Relaxed structures: NiPtO4

Biaxial strain was applied to a sheet of NiPtO4 in its plane. Positive strain is tensile. Only the atoms relaxed in the strained cells.

A sheet of NiPtO4, relaxed in PBEsol (GPAW):
6
Lattice="5.1161 0 0 0 2.9607 0 0 0 14.9334" pbc="T T F"
O 1.792 0 6.549
O 4.185 1.48 6.51
Pt 0.012 0 7.467
Ni 2.57 1.48 7.467
O 3.347 0 8.385
O 0.955 1.48 8.424

A sheet of NiPtO4, relaxed in PBE (Quantum ESPRESSO):
6
Lattice="5.1752 0 0 0 2.9991 0 0 0 14.9334" pbc="T T F"
O 1.811 0 6.543
O 4.235 1.5 6.507
Pt 0.012 0 7.467
Ni 2.599 1.5 7.467
O 3.388 0 8.391
O 0.963 1.5 8.426

A sheet of NiPtO4, +1% biaxial strain in its plane, relaxed in PBEsol (GPAW):
6
Lattice="5.167 0 0 0 2.9906 0 0 0 14.9334" pbc="T T F"
O 4.231 1.495 6.529
O 1.806 0 6.563
Pt 0.012 0 7.467
Ni 2.595 1.495 7.467
O 3.384 0 8.371
O 0.96 1.495 8.405

A sheet of NiPtO4, +1% biaxial strain in its plane, relaxed in PBE (Quantum ESPRESSO):
6
Lattice="5.2269 0 0 0 3.0293 0 0 0 14.9334" pbc="T T F"
O 4.282 1.515 6.525
O 1.825 0 6.556
Pt 0.012 0 7.467
Ni 2.625 1.515 7.467
O 3.426 0 8.377
O 0.969 1.515 8.408

A sheet of NiPtO4, +2% biaxial strain in its plane, relaxed in PBEsol (GPAW):
6
Lattice="5.2182 0 0 0 3.0202 0 0 0 14.9334" pbc="T T F"
O 4.277 1.51 6.547
O 1.821 0 6.576
Pt 0.012 0 7.467
Ni 2.621 1.51 7.467
O 3.421 0 8.357
O 0.965 1.51 8.387

A sheet of NiPtO4, +2% biaxial strain in its plane, relaxed in PBE (Quantum ESPRESSO):
6
Lattice="5.2787 0 0 0 3.0592 0 0 0 14.9334" pbc="T T F"
O 4.33 1.53 6.543
O 1.839 0 6.569
Pt 0.012 0 7.467
Ni 2.651 1.53 7.467
O 3.464 0 8.364
O 0.973 1.53 8.39

A sheet of NiPtO4, +4% biaxial strain in its plane, relaxed in PBEsol (GPAW):
6
Lattice="5.3205 0 0 0 3.0794 0 0 0 14.9334" pbc="T T F"
O 1.849 0 6.604
O 4.371 1.54 6.582
Pt 0.012 0 7.467
Ni 2.672 1.54 7.467
O 3.496 0 8.33
O 0.974 1.54 8.352

A sheet of NiPtO4, +4% biaxial strain in its plane, relaxed in PBE (Quantum ESPRESSO):
6
Lattice="5.3822 0 0 0 3.1192 0 0 0 14.9334" pbc="T T F"
O 1.867 0 6.596
O 4.425 1.56 6.577
Pt 0.012 0 7.467
Ni 2.703 1.56 7.467
O 3.54 0 8.338
O 0.982 1.56 8.356
